Relaxed structures: Ca2PdAu

Films of Ca2PdAu with (110) faces were cut to different thicknesses. Each has the bulk's composition, and bare surfaces. The in-plane lattice was held at the bulk's, and all atoms relaxed.

Ca2PdAu (Fm-3m), relaxed in r2SCAN:
{"group": "Fm-3m", "cell": {"a": 7.117}, "sites": [["Au", "4b", 0, 0, 0.5], ["Ca", "8c", 0.25, 0.25, 0.25], ["Pd", "4a", 0, 0, 0]]}

Ca2PdAu (Fm-3m), relaxed in PBEsol:
{"group": "Fm-3m", "cell": {"a": 7.043}, "sites": [["Au", "4b", 0, 0, 0.5], ["Ca", "8c", 0.25, 0.25, 0.25], ["Pd", "4a", 0, 0, 0]]}

Ca2PdAu (Fm-3m), relaxed in r2SCAN+SOC:
{"group": "Fm-3m", "cell": {"a": 7.105}, "sites": [["Au", "4b", 0, 0, 0.5], ["Ca", "8c", 0.25, 0.25, 0.25], ["Pd", "4a", 0, 0, 0]]}

The (110) surface of Ca2PdAu (Fm-3m), 5.0 Å film, relaxed in r2SCAN:
8
Lattice="5.0325 0 0 0 7.117 0 0 0 15.4905" pbc="T T F"
Ca 0 1.786 6.357
Ca 0 5.331 6.357
Au 2.516 0 6.797
Pd 2.516 3.559 6.94
Pd 0 0 8.551
Au 0 3.559 8.693
Ca 2.516 1.772 9.133
Ca 2.516 5.345 9.133

The (110) surface of Ca2PdAu (Fm-3m), 5.0 Å film, relaxed in PBEsol:
8
Lattice="4.9802 0 0 0 7.0431 0 0 0 15.4905" pbc="T T F"
Ca 0 1.767 6.353
Ca 0 5.276 6.353
Au 2.49 0 6.828
Pd 2.49 3.522 6.963
Pd 0 0 8.527
Au 0 3.522 8.662
Ca 2.49 1.755 9.137
Ca 2.49 5.289 9.137

The (110) surface of Ca2PdAu (Fm-3m), 5.0 Å film, relaxed in r2SCAN+SOC:
8
Lattice="5.0238 0 0 0 7.1047 0 0 0 15.4905" pbc="T T F"
Ca 0 1.779 6.351
Ca 0 5.326 6.351
Au 2.512 0 6.818
Pd 2.512 3.552 6.945
Pd 0 0 8.546
Au 0 3.552 8.673
Ca 2.512 1.773 9.139
Ca 2.512 5.332 9.139

The (110) surface of Ca2PdAu (Fm-3m), 7.5 Å film, relaxed in r2SCAN:
12
Lattice="5.0325 0 0 0 7.117 0 0 0 17.9809" pbc="T T F"
Ca 0 1.794 6.439
Ca 0 5.323 6.439
Au 2.516 0 6.631
Pd 2.516 3.559 6.712
Pd 0 0 8.99
Ca 2.516 1.785 8.99
Au 0 3.559 8.99
Ca 2.516 5.332 8.99
Au 2.516 0 11.35
Pd 2.516 3.559 11.269
Ca 0 1.794 11.542
Ca 0 5.323 11.542

The (110) surface of Ca2PdAu (Fm-3m), 7.5 Å film, relaxed in PBEsol:
12
Lattice="4.9802 0 0 0 7.0431 0 0 0 17.9809" pbc="T T F"
Ca 0 1.775 6.459
Ca 0 5.268 6.459
Au 2.49 0 6.658
Pd 2.49 3.522 6.737
Pd 0 0 8.99
Ca 2.49 1.766 8.99
Au 0 3.522 8.99
Ca 2.49 5.277 8.99
Pd 2.49 3.522 11.244
Au 2.49 0 11.323
Ca 0 1.775 11.522
Ca 0 5.268 11.522

The (110) surface of Ca2PdAu (Fm-3m), 7.5 Å film, relaxed in r2SCAN+SOC:
12
Lattice="5.0238 0 0 0 7.1047 0 0 0 17.9809" pbc="T T F"
Ca 0 1.787 6.44
Ca 0 5.318 6.44
Au 2.512 0 6.646
Pd 2.512 3.552 6.71
Pd 0 0 8.99
Ca 2.512 1.785 8.99
Au 0 3.552 8.99
Ca 2.512 5.32 8.99
Au 2.512 0 11.335
Pd 2.512 3.552 11.271
Ca 0 1.787 11.541
Ca 0 5.318 11.541

The (110) surface of Ca2PdAu (Fm-3m), 10.0 Å film, relaxed in r2SCAN:
16
Lattice="5.0325 0 0 0 7.117 0 0 0 20.4714" pbc="T T F"
Ca 0 1.791 6.358
Ca 0 5.326 6.358
Au 2.516 0 6.712
Pd 2.516 3.559 6.81
Pd 0 0 8.724
Au 0 3.559 8.798
Ca 2.516 1.782 9.067
Ca 2.516 5.335 9.067
Ca 0 1.776 11.404
Ca 0 5.341 11.404
Au 2.516 0 11.674
Pd 2.516 3.559 11.748
Pd 0 0 13.662
Au 0 3.559 13.76
Ca 2.516 1.767 14.113
Ca 2.516 5.35 14.113

The (110) surface of Ca2PdAu (Fm-3m), 10.0 Å film, relaxed in PBEsol:
16
Lattice="4.9802 0 0 0 7.0431 0 0 0 20.4714" pbc="T T F"
Ca 0 1.771 6.371
Ca 0 5.272 6.371
Au 2.49 0 6.761
Pd 2.49 3.522 6.855
Pd 0 0 8.707
Au 0 3.522 8.776
Ca 2.49 1.763 9.09
Ca 2.49 5.28 9.09
Ca 0 1.758 11.382
Ca 0 5.285 11.382
Au 2.49 0 11.695
Pd 2.49 3.522 11.764
Pd 0 0 13.616
Au 0 3.522 13.711
Ca 2.49 1.751 14.1
Ca 2.49 5.292 14.1

The (110) surface of Ca2PdAu (Fm-3m), 10.0 Å film, relaxed in r2SCAN+SOC:
16
Lattice="5.0238 0 0 0 7.1047 0 0 0 20.4714" pbc="T T F"
Ca 0 1.784 6.358
Ca 0 5.32 6.358
Au 2.512 0 6.734
Pd 2.512 3.552 6.818
Pd 0 0 8.713
Au 0 3.552 8.785
Ca 2.512 1.781 9.076
Ca 2.512 5.324 9.076
Ca 0 1.771 11.396
Ca 0 5.333 11.396
Au 2.512 0 11.686
Pd 2.512 3.552 11.759
Pd 0 0 13.654
Au 0 3.552 13.738
Ca 2.512 1.768 14.114
Ca 2.512 5.337 14.114

The (110) surface of Ca2PdAu (Fm-3m), 12.5 Å film, relaxed in r2SCAN:
20
Lattice="5.0325 0 0 0 7.117 0 0 0 22.9619" pbc="T T F"
Ca 0 1.791 6.366
Ca 0 5.326 6.366
Au 2.516 0 6.663
Pd 2.516 3.559 6.754
Pd 0 0 8.794
Au 0 3.559 8.838
Ca 2.516 1.785 9.015
Ca 2.516 5.332 9.015
Au 2.516 0 11.481
Ca 0 1.788 11.481
Pd 2.516 3.559 11.481
Ca 0 5.329 11.481
Ca 2.516 1.785 13.947
Ca 2.516 5.332 13.947
Au 0 3.559 14.124
Pd 0 0 14.168
Pd 2.516 3.559 16.208
Au 2.516 0 16.299
Ca 0 1.791 16.596
Ca 0 5.326 16.596

The (110) surface of Ca2PdAu (Fm-3m), 12.5 Å film, relaxed in PBEsol:
20
Lattice="4.9802 0 0 0 7.0431 0 0 0 22.9619" pbc="T T F"
Ca 0 1.771 6.404
Ca 0 5.272 6.404
Au 2.49 0 6.72
Pd 2.49 3.522 6.808
Pd 0 0 8.809
Au 0 3.522 8.847
Ca 2.49 1.766 9.043
Ca 2.49 5.277 9.043
Au 2.49 0 11.481
Ca 0 1.771 11.481
Pd 2.49 3.522 11.481
Ca 0 5.272 11.481
Ca 2.49 1.766 13.919
Ca 2.49 5.277 13.919
Au 0 3.522 14.114
Pd 0 0 14.153
Au 2.49 0 16.241
Pd 2.49 3.522 16.154
Ca 0 1.771 16.558
Ca 0 5.272 16.558

The (110) surface of Ca2PdAu (Fm-3m), 12.5 Å film, relaxed in r2SCAN+SOC:
20
Lattice="5.0238 0 0 0 7.1047 0 0 0 22.9619" pbc="T T F"
Ca 0 1.784 6.375
Ca 0 5.321 6.375
Au 2.512 0 6.683
Pd 2.512 3.552 6.762
Pd 0 0 8.799
Au 0 3.552 8.837
Ca 2.512 1.782 9.023
Ca 2.512 5.322 9.023
Au 2.512 0 11.481
Ca 0 1.785 11.481
Pd 2.512 3.552 11.481
Ca 0 5.32 11.481
Ca 2.512 1.782 13.939
Ca 2.512 5.322 13.939
Au 0 3.552 14.125
Pd 0 0 14.163
Pd 2.512 3.552 16.2
Au 2.512 0 16.279
Ca 0 1.784 16.587
Ca 0 5.321 16.587
